Relaxed structures: Ti4PbSn

In Ti4PbSn, a fraction x of the Pb atoms was replaced by In. Every composition used one cell of 12 atoms with 2 of these sites, and the atoms and the lattice relaxed.

Ti4PbSn (Amm2), relaxed in r2SCAN (VASP):
{"group": "Amm2", "cell": {"a": 5.659, "b": 4.772, "c": 8.265}, "sites": [["Pb", "2b", 0.5, 0, 0], ["Sn", "2a", 0, 0, 0.6666], ["Ti", "2a", 0, 0, 0.9999], ["Ti", "2b", 0.5, 0, 0.6667], ["Ti", "4c", 0.246, 0, 0.3333]]}

Ti4PbSn (Amm2), relaxed in PBEsol (GPAW):
{"group": "Amm2", "cell": {"a": 5.6, "b": 4.725, "c": 8.184}, "sites": [["Pb", "2b", 0.5, 0, 0], ["Sn", "2a", 0, 0, 0.6667], ["Ti", "2a", 0, 0, 0], ["Ti", "2b", 0.5, 0, 0.6666], ["Ti", "4c", 0.246, 0, 0.3333]]}

Ti8InPbSn2 (Imm2), relaxed in PBEsol (GPAW):
{"group": "Imm2", "cell": {"a": 4.707, "b": 11.186, "c": 8.148}, "sites": [["In", "2b", 0, 0.5, 0.0009], ["Pb", "2a", 0, 0, 0.9991], ["Sn", "4d", 0, 0.2498, 0.6667], ["Ti", "2a", 0, 0, 0.6628], ["Ti", "2b", 0, 0.5, 0.6703], ["Ti", "4d", 0, 0.1267, 0.3341], ["Ti", "4d", 0, 0.2524, 0.0001], ["Ti", "4d", 0, 0.3735, 0.3326]]}
